Relaxed structures: RhCoCuAl3

In RhCoCuAl3, one Rh atom in 4 was replaced by Ni or Au. All runs used one cell of 24 atoms, in which the atoms and the lattice relaxed.

RhCoCuAl3 (C2), relaxed in r2SCAN:
{"group": "C2", "cell": {"a": 4.149, "b": 12.476, "c": 2.901, "beta": 90.02}, "sites": [["Al", "2a", 0, 0.0069, 0], ["Al", "2a", 0, 0.3256, 0], ["Al", "2a", 0, 0.667, 0], ["Co", "2b", 0, 0.1652, 0.5], ["Cu", "2b", 0, 0.4987, 0.5], ["Rh", "2b", 0, 0.8366, 0.5]]}

RhCoCuAl3 (C2), relaxed in PBEsol:
{"group": "C2", "cell": {"a": 4.146, "b": 12.472, "c": 2.894, "beta": 90.02}, "sites": [["Al", "2a", 0, 0.0072, 0], ["Al", "2a", 0, 0.3252, 0], ["Al", "2a", 0, 0.6671, 0], ["Co", "2b", 0, 0.1652, 0.5], ["Cu", "2b", 0, 0.498, 0.5], ["Rh", "2b", 0, 0.8373, 0.5]]}

RhCoCuAl3 (C2), relaxed in HSE06:
{"group": "C2", "cell": {"a": 4.167, "b": 12.56, "c": 2.869, "beta": 90.02}, "sites": [["Al", "2b", 0, 0.0073, 0.5], ["Al", "2b", 0, 0.3236, 0.5], ["Al", "2b", 0, 0.6686, 0.5], ["Co", "2a", 0, 0.1652, 0], ["Cu", "2a", 0, 0.4985, 0], ["Rh", "2a", 0, 0.8368, 0]]}

Ni substituting for Rh in RhCoCuAl3 (C2), 1 in 4, relaxed in r2SCAN:
24
Lattice="-5.7524 4.1431 0 -5.7523 -4.143 0 2.8762 -2.0716 6.2337" pbc="T T T"
Cu -7.19 -2.071 0.026
Cu -4.327 -2.053 0
Cu -7.19 2.072 0.022
Cu -4.302 2.053 0
Rh -7.209 0.007 2.043
Rh -4.314 0 2.032
Rh -1.419 -0.007 2.043
Ni -4.314 -4.143 2.072
Al -5.736 -2.093 2.169
Al -2.903 -2.094 2.165
Al -8.644 -2.05 2.169
Al -5.725 2.094 2.165
Al -5.726 -4.142 4.136
Al -2.902 -4.145 4.136
Al -5.757 -0.002 4.148
Al -2.872 0.002 4.148
Co -7.19 -2.071 4.173
Co -4.32 -2.062 4.175
Co -1.438 -2.072 4.157
Co -4.308 2.063 4.175
Al -2.883 -2.07 6.146
Al 0.007 -2.073 6.146
Al -8.601 -2.073 6.178
Al -5.78 -2.07 6.178

Ni substituting for Rh in RhCoCuAl3 (C2), 1 in 4, relaxed in PBEsol:
24
Lattice="-5.7443 4.1392 0 -5.7446 -4.1396 0 2.8722 -2.0696 6.2298" pbc="T T T"
Cu -7.181 -2.07 0.035
Cu -4.321 -2.051 0.009
Cu -7.181 2.069 0.031
Cu -4.295 2.05 0.009
Rh -7.197 0.007 2.033
Rh -4.308 0 2.023
Rh -1.419 -0.007 2.033
Ni -4.308 -4.14 2.058
Al -5.729 -2.091 2.172
Al -2.899 -2.092 2.168
Al -8.632 -2.048 2.172
Al -5.717 2.091 2.168
Al -5.719 -4.138 4.132
Al -2.898 -4.141 4.132
Al -5.75 -0.002 4.146
Al -2.867 0.001 4.146
Co -7.181 -2.07 4.169
Co -4.315 -2.059 4.174
Co -1.436 -2.07 4.154
Co -4.301 2.059 4.174
Al -2.879 -2.068 6.138
Al 0.006 -2.071 6.138
Al -8.59 -2.071 6.169
Al -5.772 -2.068 6.169

Ni substituting for Rh in RhCoCuAl3 (C2), 1 in 4, relaxed in HSE06:
24
Lattice="-5.6958 4.1627 0 -5.6944 -4.1609 0 2.8479 -2.0814 6.275" pbc="T T T"
Cu -7.119 -2.08 0.039
Cu -7.119 2.082 0.023
Rh -4.271 0.001 2.038
Ni -4.271 -4.161 2.096
Rh -7.149 0.019 2.06
Rh -1.394 -0.017 2.06
Al -8.552 -2.062 2.207
Al -5.685 -2.098 2.207
Al -2.875 -2.098 2.205
Al -5.668 2.099 2.205
Al -5.663 -4.156 4.152
Al -2.878 -4.166 4.152
Co -7.119 -2.08 4.198
Co -4.275 -2.051 4.201
Co -1.423 -2.081 4.19
Al -5.702 -0.004 4.153
Al -2.84 0.005 4.153
Co -4.268 2.053 4.201
Al -8.516 -2.078 6.207
Al -5.721 -2.082 6.207
Al -2.863 -2.081 6.183
Al 0.016 -2.08 6.183
Cu -1.442 -4.128 6.266
Cu -1.405 -0.034 6.266

Au substituting for Rh in RhCoCuAl3 (C2), 1 in 4, relaxed in r2SCAN:
24
Lattice="-5.7707 4.1943 0 -5.7722 -4.1964 0 2.8854 -2.0972 6.3117" pbc="T T T"
Cu -7.215 -2.099 0.044
Cu -4.314 -2.059 0.019
Cu -7.214 2.096 0.03
Cu -4.344 2.058 0.019
Au -4.329 -4.196 2.091
Rh -7.261 0.003 2.072
Rh -4.329 -0.001 2.055
Rh -1.396 -0.005 2.072
Al -5.803 -2.036 2.203
Al -2.854 -2.035 2.201
Al -5.804 2.034 2.201
Al -2.854 2.034 2.203
Co -7.215 -2.099 4.211
Co -4.318 -2.079 4.196
Co -1.443 -2.098 4.209
Al -5.771 0 4.202
Al -2.886 -0.001 4.202
Co -4.34 2.078 4.196
Al -2.855 -4.194 4.272
Al -0.032 -0.002 4.272
Al -5.748 -2.1 6.164
Al -2.898 -2.101 6.221
Al 0.012 -2.095 6.221
Al -2.909 2.098 6.164

Au substituting for Rh in RhCoCuAl3 (C2), 1 in 4, relaxed in PBEsol:
24
Lattice="-5.764 4.1887 0 -5.7659 -4.1913 0 2.882 -2.0944 6.3047" pbc="T T T"
Cu -4.309 -2.059 0.031
Cu -7.206 2.093 0.039
Cu -4.339 2.057 0.031
Cu -7.207 -2.097 0.055
Rh -4.324 -0.001 2.043
Au -4.325 -4.191 2.079
Rh -7.256 0.002 2.058
Rh -1.392 -0.003 2.058
Al -5.796 -2.033 2.207
Al -2.85 -2.033 2.203
Al -5.797 2.031 2.203
Al -2.851 2.032 2.207
Co -7.207 -2.097 4.206
Co -4.311 -2.077 4.189
Co -1.442 -2.095 4.204
Al -5.765 0 4.197
Al -2.883 -0.002 4.197
Co -4.337 2.075 4.189
Al -2.851 -4.188 4.267
Al -0.032 -0.002 4.267
Al -5.741 -2.097 6.152
Al -2.895 -2.098 6.209
Al 0.011 -2.092 6.209
Al -2.907 2.095 6.152

Au substituting for Rh in RhCoCuAl3 (C2), 1 in 4, relaxed in HSE06:
24
Lattice="-5.7342 4.2079 0 -5.7355 -4.2099 0 2.8671 -2.104 6.3389" pbc="T T T"
Cu -4.297 -2.061 0.024
Cu -7.168 2.103 0.04
Cu -4.306 2.059 0.024
Cu -7.169 -2.106 0.06
Au -4.302 -4.21 2.095
Rh -7.223 0.011 2.082
Rh -4.301 -0.001 2.056
Rh -1.379 -0.012 2.082
Al -5.772 -2.035 2.24
Al -2.835 -2.035 2.237
Al -5.767 2.033 2.237
Al -2.83 2.034 2.24
Co -7.169 -2.106 4.223
Co -4.291 -2.069 4.208
Co -1.434 -2.105 4.225
Al -5.736 0 4.201
Al -2.867 -0.001 4.201
Co -4.311 2.068 4.208
Al -2.838 -4.207 4.279
Al -0.03 -0.003 4.279
Al -5.71 -2.11 6.173
Al -2.883 -2.109 6.239
Al 0.015 -2.101 6.239
Al -2.893 2.108 6.173
